Monoclinic Ag2In2Sb from first principles

This crystal was built from Ag2In2Sn (Cm; itself made from In by substitution) by replacing Sn by Si, then replacing Si by Sb.

How was it computed?
PBEsol: plane-wave DFT (VASP), gave the structure
PET-OMAD-S: machine-learned potential, relaxed for itself

Computing times, on virtual CPUs of a shared server
Method | k-points | One run
PBEsol (VASP) | 10×10×8 | 3 min on 6 CPUs
PET-OMAD-S | n/a | under 1 s on 1 CPU
One run is the wall time to compute the 5-atom cell from scratch, at fixed geometry with those k-points, plus any analysis of its bands, orbitals and charges, which differs between methods.

A machine-learned potential finds that this structure, once disturbed, distorts and gains at least 35 meV per atom. The density of states is a broadened average over interpolated bands, and can be 20% or more from the value at the Fermi level itself.

Where are the atoms?
data_Ag2In2Sb
_symmetry_space_group_name_H-M 'Cm'
_symmetry_Int_Tables_number 8
_cell_length_a 9.653
_cell_length_b 4.361
_cell_length_c 6.807
_cell_angle_alpha 90
_cell_angle_beta 130.34
_cell_angle_gamma 90
loop_
_atom_site_label
_atom_site_fract_x
_atom_site_fract_y
_atom_site_fract_z
Ag1 0.996 0 0.9867
Ag2 0.2109 0 0.824
In1 0.5966 0 0.3903
In2 0.7931 0 0.1726
Sb1 0.4034 0 0.6264

What does the calculation predict?
Method | Formation energy (eV/atom) | Volume per atom (Å³) | Density of states at E_F (states/eV per atom)
PBEsol | 0.069 | 21.84 | 0.37
PET-OMAD-S | 0.062 | 21.87 | n/a

It has no band gap in PBEsol.

What is known of its stability?
At 0 K, PET-OMAD-S finds almost no stiffness against one strain. In PBEsol it is unstable against its elements.